Relaxed structures: RbIn5S8

The amount of As in RbIn5S8 was varied, by putting it in place of one S atom (site 2 of 4) in cells of 28 and 14 atoms. In each cell the atoms and the lattice relaxed.

RbIn5S8 (C2/m), relaxed in HSE06:
{"group": "C2/m", "cell": {"a": 19.105, "b": 3.882, "c": 9.377, "beta": 102.77}, "sites": [["In", "2d", 0, 0.5, 0.5], ["In", "4i", 0.1461, 0, 0.4144], ["In", "4i", 0.2135, 0, 0.838], ["Rb", "2a", 0, 0, 0], ["S", "4i", 0.0715, 0.5, 0.2918], ["S", "4i", 0.0851, 0, 0.6254], ["S", "4i", 0.166, 0.5, 0.9741], ["S", "4i", 0.2384, 0.5, 0.6551]]}

As substituting for S (site 2 of 4) in RbIn5S8 (C2/m), 6.25% As, relaxed in r2SCAN:
28
Lattice="-0.021 7.7154 0.0005 2.0883 -0.006 -9.1623 -9.7552 -1.9024 0.0065" pbc="T T T"
Rb 1.57 -0.002 -8.971
S -1.244 5.8 -8.993
S -1.222 1.945 -8.889
In -2.442 0.006 -7.709
In -2.392 3.883 -7.664
S -6.951 0.088 -6.523
S -6.953 3.822 -6.525
S -3.337 1.925 -6.013
S -0.291 0.012 -5.753
As -3.262 5.831 -5.839
S -0.389 3.847 -5.683
In -5.804 5.821 -5.502
In -5.708 1.954 -5.332
In 1.022 5.779 -4.576
In -8.718 0.024 -4.547
In -1.992 -0.072 -3.848
In -1.953 3.853 -3.692
S -7.306 5.801 -3.461
S -7.344 1.955 -3.4
S -4.358 3.84 -3.157
S -4.364 0.063 -3.118
S -0.806 1.865 -2.654
S -0.764 5.802 -2.612
In -5.217 1.955 -1.476
In -5.291 5.806 -1.545
S -6.453 0.013 -0.258
Rb -9.224 1.945 -0.204
S -6.426 3.88 -0.231

As substituting for S (site 2 of 4) in RbIn5S8 (C2/m), 6.25% As, relaxed in PBEsol:
28
Lattice="-0.0097 7.649 0.0044 2.05 -0.0077 -9.0428 -9.703 -1.9002 -0.0228" pbc="T T T"
S -1.241 5.736 -8.923
Rb 1.496 -0.006 -8.823
S -1.223 1.91 -8.816
In -2.439 -0.012 -7.62
In -2.382 3.834 -7.581
S -6.911 0.083 -6.48
S -6.911 3.761 -6.477
S -3.279 1.892 -5.913
S -0.3 0.012 -5.706
As -3.217 5.758 -5.733
S -0.389 3.813 -5.635
In -5.766 5.752 -5.453
In -5.657 1.917 -5.252
In -8.676 0.014 -4.518
In 1.009 5.729 -4.516
In -1.998 -0.041 -3.801
In -1.963 3.833 -3.658
S -7.277 5.738 -3.422
S -7.33 1.929 -3.347
S -4.381 3.792 -3.173
S -4.395 0.059 -3.147
S -0.812 1.862 -2.597
S -0.775 5.763 -2.557
In -5.207 1.924 -1.468
In -5.274 5.745 -1.542
S -6.435 -0.002 -0.244
Rb -9.138 1.92 -0.243
S -6.401 3.837 -0.214

As substituting for S (site 2 of 4) in RbIn5S8 (C2/m), 6.25% As, relaxed in HSE06:
28
Lattice="-0.0205 7.6796 0.0008 2.0574 -0.0064 -9.2492 -9.7847 -1.8943 -0.0331" pbc="T T T"
S -1.321 5.777 -9.061
Rb 1.452 -0.005 -9.024
S -1.3 1.929 -8.931
In -2.58 -0.005 -7.83
In -2.502 3.873 -7.774
S -7.039 3.824 -6.651
S -7.033 0.063 -6.649
S -3.436 1.917 -6.139
As -3.297 5.808 -5.895
S -0.356 0.015 -5.731
S -0.449 3.828 -5.675
In -5.853 5.791 -5.618
In -5.807 1.943 -5.518
In -8.758 0.022 -4.619
In 1.007 5.753 -4.619
In -1.96 -0.069 -3.792
In -1.929 3.837 -3.65
S -7.312 5.772 -3.572
S -7.337 1.946 -3.536
S -4.333 0.056 -3.158
S -4.333 3.823 -3.191
S -0.77 1.864 -2.63
S -0.73 5.773 -2.601
In -5.261 5.773 -1.609
In -5.165 1.947 -1.525
S -6.46 0.015 -0.368
Rb -9.172 1.938 -0.255
S -6.423 3.858 -0.322

As substituting for S (site 2 of 4) in RbIn5S8 (C2/m), 12.5% As, spin-polarized, relaxed in r2SCAN:
14
Lattice="0 3.8621 0 -1.8622 0 9.1953 9.8789 -1.9311 0.2524" pbc="T T T"
S 6.42 0 0.318
Rb 9.353 1.931 0.484
In 5.135 1.931 1.485
S 0.826 1.931 2.603
As 4.631 0 3.427
In 2.069 0 3.644
S 7.666 1.931 3.803
In -0.833 1.931 4.671
S 0.657 0 5.737
In 6.104 1.931 5.76
S 3.68 1.931 6.127
S 7.267 0 6.906
In 2.637 0 7.662
S 1.435 1.931 8.908

As substituting for S (site 2 of 4) in RbIn5S8 (C2/m), 12.5% As, spin-polarized, relaxed in PBEsol:
14
Lattice="0 3.8301 0 -1.8327 0 8.9917 9.837 -1.9151 0.27" pbc="T T T"
S 6.438 0 0.317
Rb 9.278 1.915 0.491
In 5.176 1.915 1.52
S 0.846 1.915 2.5
As 4.633 0 3.463
In 2.069 0 3.575
S 7.637 1.915 3.663
In -0.824 1.915 4.544
S 0.63 0 5.639
In 6.068 1.915 5.612
S 3.635 1.915 5.939
S 7.23 0 6.773
In 2.657 0 7.526
S 1.473 1.915 8.773
